Relaxed structures: HfTi3N4

One point defect at a time was put into HfTi3N4: Ti vacancy (site 2 of 2); Hf vacancy. The perfect cell has 32 atoms. Its lattice was held, and the atoms relaxed.

HfTi3N4 (R-3m), relaxed in PBE (Quantum ESPRESSO):
{"group": "R-3m", "cell": {"a": 3.069, "c": 29.878}, "sites": [["Hf", "3b", 0, 0, 0.5], ["N", "6c", 0, 0, 0.1219], ["N", "6c", 0, 0, 0.3737], ["Ti", "3a", 0, 0, 0], ["Ti", "6c", 0, 0, 0.2528]]}

A neutral Ti vacancy (site 2 of 2) in HfTi3N4 (R-3m), 32-atom cell, relaxed in PBE (Quantum ESPRESSO):
{"group": "R3m", "cell": {"a": 6.138, "c": 29.878}, "sites": [["Hf", "3a", 0, 0, 0.5023], ["Hf", "9b", 0.0042, 0.5021, 0.4977], ["N", "3a", 0, 0, 0.1215], ["N", "3a", 0, 0, 0.374], ["N", "3a", 0, 0, 0.6267], ["N", "3a", 0, 0, 0.8773], ["N", "9b", 0.0051, 0.5025, 0.8776], ["N", "9b", 0.0132, 0.5066, 0.1239], ["N", "9b", 0.168, 0.3359, 0.9597], ["N", "9b", 0.1727, 0.3455, 0.7062], ["Ti", "3a", 0, 0, 0.2535], ["Ti", "3a", 0, 0, 0.9966], ["Ti", "9b", 0.0011, 0.5005, 0.2528], ["Ti", "9b", 0.0027, 0.5014, 0.7466], ["Ti", "9b", 0.1713, 0.3427, 0.3358]]}

A neutral Hf vacancy in HfTi3N4 (R-3m), 32-atom cell, relaxed in PBE (Quantum ESPRESSO):
{"group": "R-3m", "cell": {"a": 6.138, "c": 29.878}, "sites": [["Hf", "9d", 0, 0.5, 0.5], ["N", "6c", 0, 0, 0.1225], ["N", "6c", 0, 0, 0.3741], ["N", "18h", 0.0026, 0.5013, 0.6259], ["N", "18h", 0.0095, 0.5048, 0.8791], ["Ti", "3a", 0, 0, 0], ["Ti", "6c", 0, 0, 0.2554], ["Ti", "9e", 0, 0.5, 0], ["Ti", "18h", 0.01, 0.505, 0.2506]]}
